Co3Au7 (C2/m)

This crystal was derived from Co3Pt7 (C2/m) by replacing Pt by Au.

We optimised the atoms and lattice with plane-wave PBEsol in VASP, keeping the symmetry. We then ran r2SCAN-L (VASP) on the result. For comparison we relaxed it with the machine-learned potential MACE-MPA-0.

Computing times, on virtual CPUs of a shared Intel Xeon server
Method | k-points | One run
PBEsol (VASP) | 9×9×6 | not given
r2SCAN-L (VASP) | 9×9×6 | not given
MACE-MPA-0 | n/a | under 1 s on 1 CPU
PBEsol+DMFT (w2dynamics) | 10×6×10 | 12 min on 16 CPUs
One run is the wall time to compute the 10-atom cell from scratch, at fixed geometry with those k-points, plus any analysis of its bands, orbitals and charges, which differs between methods. DMFT's k-points and times are for primitive cells, which can have fewer atoms, and one run covers its bands and all the iterations of its loop.

r2SCAN-L is an orbital-free form of r2SCAN, which takes the density's Laplacian in place of the kinetic energy density. The density of states is a broadened average over interpolated bands, and can be 20% or more from the value at the Fermi level itself. The spins were started parallel, and another order may lie lower.

Formation energy (eV/atom): PBEsol gives 0.219, MACE-MPA-0 gives 0.220
Spin moment per atom (μB): PBEsol gives 0.55, r2SCAN-L gives 0.56
Volume per atom (Å³): PBEsol gives 15.31, MACE-MPA-0 gives 16.30
Bulk modulus (GPa): MACE-MPA-0 gives 133
Density of states at E_F (states/eV per atom): PBEsol gives 1.18, r2SCAN-L gives 0.56

It has no band gap in PBEsol, and the states at the Fermi level are mainly Co d. The force field EAM disagrees on the bulk modulus, giving 179 GPa. Dynamical mean-field theory (PBEsol+DMFT in w2dynamics; U = 7.3 eV and J = 0.88 eV on Co d) describes the paramagnet at 600 K. Such results depend on U and J. The paramagnet is a bad metal, in which d electrons of Co scatter too strongly to form quasiparticles, so it has no mass enhancement. It has unscreened d moments of up to 1.8 μB.

At 0 K, MACE-MPA-0 finds no imaginary vibration in a supercell of 80 atoms. In PBEsol it is unstable against its elements.

data_Co3Au7
_symmetry_space_group_name_H-M 'C2/m'
_symmetry_Int_Tables_number 12
_cell_length_a 14.402
_cell_length_b 3.785
_cell_length_c 5.734
_cell_angle_alpha 90
_cell_angle_beta 101.54
_cell_angle_gamma 90
loop_
_atom_site_label
_atom_site_fract_x
_atom_site_fract_y
_atom_site_fract_z
Co1 0 0 0
Co2 0.2117 0 0.578
Au1 0 0 0.5
Au2 0.2017 0 0.1091
Au3 0.6013 0 0.3028
Au4 0.3996 0 0.198